Relaxed structures: Sb4S3Se3

The amount of As in Sb4S3Se3 was varied, by putting it in place of one Se atom (site 3 of 6) in cells of 40 and 20 atoms. In each cell the atoms and the lattice relaxed.

As substituting for Se (site 3 of 6) in Sb4S3Se3 (Pm), 8.33% As, relaxed in r2SCAN+D3(BJ) (VASP):
40
Lattice="0 7.8101 0 -11.1978 0 -0.1578 0.1624 -3.905 11.8713" pbc="T T T"
Sb -7.597 1.962 0.279
Sb -7.597 5.848 0.279
Se -1.425 1.948 0.644
Se -1.425 5.862 0.644
Se -6.181 0 1.493
Sb -10.644 0 1.636
Sb -10.761 3.905 1.616
Se -6.227 3.905 1.578
S -9.012 1.965 2.358
S -9.012 5.845 2.358
S -3.376 0 3.464
S -3.365 3.905 3.47
Sb -5.083 1.957 4.149
Sb -5.083 5.853 4.149
S -0.567 1.95 4.399
S -0.567 5.86 4.399
S -6.871 0 5.266
S -6.883 3.905 5.279
Sb -1.834 0 5.491
Sb -1.815 3.905 5.488
Sb -9.252 -1.953 6.016
Sb -9.252 1.953 6.016
Se -4.026 -1.953 6.536
Se -4.026 1.953 6.536
S -10.521 0 7.08
S -10.506 3.905 7.063
Sb -5.988 0 7.564
Sb -6 3.905 7.579
Se -7.835 -1.948 8.286
Se -7.835 1.948 8.286
As -1.981 0 9.24
Se -1.967 3.905 9.33
Sb -0.282 -1.91 10.106
Sb -0.282 1.91 10.106
Se -4.825 -1.941 10.212
Se -4.825 1.941 10.212
S -9.495 0 11.293
S -9.368 3.905 11.331
Sb -3.483 0 11.498
Sb -3.635 3.905 11.537

As substituting for Se (site 3 of 6) in Sb4S3Se3 (Pm), 8.33% As, relaxed in rev-vdW-DF2 (VASP):
40
Lattice="0 7.8883 0 -11.1101 0 -0.1798 0.186 -3.9441 11.7634" pbc="T T T"
Sb -7.526 1.976 0.186
Sb -7.526 5.912 0.186
Se -1.456 1.966 0.655
Se -1.456 5.922 0.655
Se -6.133 0 1.499
Sb -10.579 0 1.636
Sb -10.652 3.944 1.64
Se -6.16 3.944 1.556
S -8.913 1.995 2.349
S -8.913 5.893 2.349
S -3.31 0 3.374
S -3.299 3.944 3.379
Sb -5.025 1.973 4.055
Sb -5.025 5.915 4.055
S -0.516 1.97 4.352
S -0.516 5.918 4.352
S -6.842 0 5.19
S -6.866 3.944 5.205
Sb -1.805 0 5.499
Sb -1.789 3.944 5.488
Sb -9.172 -1.974 5.886
Sb -9.172 1.974 5.886
Se -3.948 -1.974 6.484
Se -3.948 1.974 6.484
S -10.445 0 7.03
S -10.413 3.944 7.002
Sb -5.949 0 7.53
Sb -5.963 3.944 7.545
Se -7.798 -1.966 8.257
Se -7.798 1.966 8.257
As -1.971 0 9.096
Se -1.946 3.944 9.182
Sb -0.238 -1.93 9.978
Sb -0.238 1.93 9.978
Se -4.764 -1.962 10.085
Se -4.764 1.962 10.085
S -9.381 0 11.145
S -9.275 3.944 11.173
Sb -3.446 0 11.449
Sb -3.545 3.944 11.475

As substituting for Se (site 3 of 6) in Sb4S3Se3 (Pm), 16.7% As, relaxed in r2SCAN+D3(BJ) (VASP):
20
Lattice="0 3.9022 0 11.0395 0 0.2539 -0.2572 0 -12.0643" pbc="T T T"
Sb 3.361 1.951 -11.501
Se 9.333 1.951 -11.245
Sb 0.257 0 -10.272
Se 4.705 0 -10.195
S 1.894 1.951 -9.455
S 7.521 0 -8.302
Sb 5.827 1.951 -7.618
S 10.298 1.951 -7.342
S 4.02 0 -6.465
Sb 9.039 0 -6.25
Sb 1.712 1.951 -5.759
Se 6.875 1.951 -5.222
S 0.426 0 -4.723
Sb 4.906 0 -4.164
Se 3.074 1.951 -3.449
As 8.873 0 -2.498
Sb 10.494 1.951 -1.622
Se 6.075 1.951 -1.486
S 1.731 0 -0.321
Sb 7.401 0 -0.213

As substituting for Se (site 3 of 6) in Sb4S3Se3 (Pm), 16.7% As, relaxed in rev-vdW-DF2 (VASP):
20
Lattice="0 3.9411 0 11.0179 0 0.2505 -0.2582 0 -11.8426" pbc="T T T"
Sb 3.336 1.971 -11.42
Se 9.294 1.971 -10.943
Se 4.714 0 -10.053
Sb 0.265 0 -10.013
S 1.959 1.971 -9.255
S 7.517 0 -8.21
Sb 5.801 1.971 -7.543
S 10.288 1.971 -7.209
S 3.963 0 -6.386
Sb 8.992 0 -6.071
Sb 1.673 1.971 -5.716
Se 6.871 1.971 -5.102
S 0.411 0 -4.582
Sb 4.854 0 -4.041
Se 3.027 1.971 -3.315
As 8.895 0 -2.487
Sb 10.53 1.971 -1.564
Se 6.13 1.971 -1.511
S 1.678 0 -0.376
Sb 7.4 0 -0.125
